Orthorhombic ScNiNO from first principles

The starting structure is a calculated one from the Open Quantum Materials Database.

PBEsol: plane-wave DFT (VASP), gave the structure
r2SCAN: meta-GGA DFT (VASP), relaxed for itself
r2SCAN-L: meta-GGA DFT (VASP), at the PBEsol geometry

Computing times, on virtual CPUs of a shared AMD EPYC server
Method | k-points | One run
PBEsol (VASP) | 11×7×7 | not given
r2SCAN (VASP) | 11×7×7 | not given
r2SCAN-L (VASP) | 11×7×7 | not given
HSE06 (VASP) | 10×6×6 | not given
RPA@PBEsol (VASP) | n/a | not given
PBEsol+DMFT (w2dynamics) | 22×22×16 | 9.5 min on 8 CPUs
One run is the wall time to compute the 8-atom cell from scratch, at fixed geometry with those k-points, plus any analysis of its bands, orbitals and charges, which differs between methods. HSE06 (VASP) takes its exact exchange from every second k-point along each axis. The RPA's time for a cell covers about twenty starts of its program, on the primitive cell and several k-meshes, which count as one run. DMFT's k-points and times are for primitive cells, which can have fewer atoms, and one run covers its bands and all the iterations of its loop.

To within 0.02 Å, the relaxed crystal has the higher symmetry P4/mmm. In a test of crystals so near a higher symmetry, about one in twenty had stopped over 1 meV per atom short of its minimum. r2SCAN-L is an orbital-free form of r2SCAN, which takes the density's Laplacian in place of the kinetic energy density. r2SCAN-L typically makes a semiconductor's gap 0.8 eV too narrow. The density of states is a broadened average over interpolated bands, and can be 20% or more from the value at the Fermi level itself. Bulk ScNiNO was computed with one antiparallel order, which can lower its symmetry. At its relaxed geometry under PBEsol, the parallel order ends about 130 meV per magnetic atom higher, and no other order was tried.

The crystal is orthorhombic, Pmmm (No. 47), with a = 3.086 Å, b = 3.088 Å, c = 4.185 Å. Its sites are N 1c (0, 0, 1/2); O 1f (1/2, 1/2, 0); Sc 1h (1/2, 1/2, 1/2); Ni 1a (0, 0, 0).

The RPA's numerical error is about 5 meV per atom in a crystal with a clear gap and 15 in one without (40 in a magnetic metal), or at times three times that, so it doesn't resolve smaller differences. Its formation energies count from magnetic elements whose own energies can be 0.1 to 0.2 eV per atom off. In RPA@PBEsol (VASP), at the PBEsol geometry and so with some strain energy, this crystal's formation energy from the elements is −1.573 eV/atom.

Band gap (eV): PBEsol gives 0.00, r2SCAN gives 0.58, r2SCAN-L gives 0.18
Formation energy (eV/atom): PBEsol gives −1.474, r2SCAN gives −1.755
Volume per atom (Å³): PBEsol gives 9.97, r2SCAN gives 10.27
Density of states within 0.4 eV of E_F (states/eV per atom): PBEsol gives 0.34

It has no band gap in PBEsol, and the states at the Fermi level are mainly Ni d. Dynamical mean-field theory (PBEsol+DMFT in w2dynamics; U = 8.9 eV and J = 0.93 eV on Ni d; a static U of 6 eV on N p and 8 eV on O p) describes the paramagnet at 600 K. Such results depend on U and J, and a gap is typically 0.6 eV off. The paramagnet is an insulator, whose gap is set by a wide band with few states. It has a gap of about 1.3 eV and unscreened d moments of up to 1.8 μB.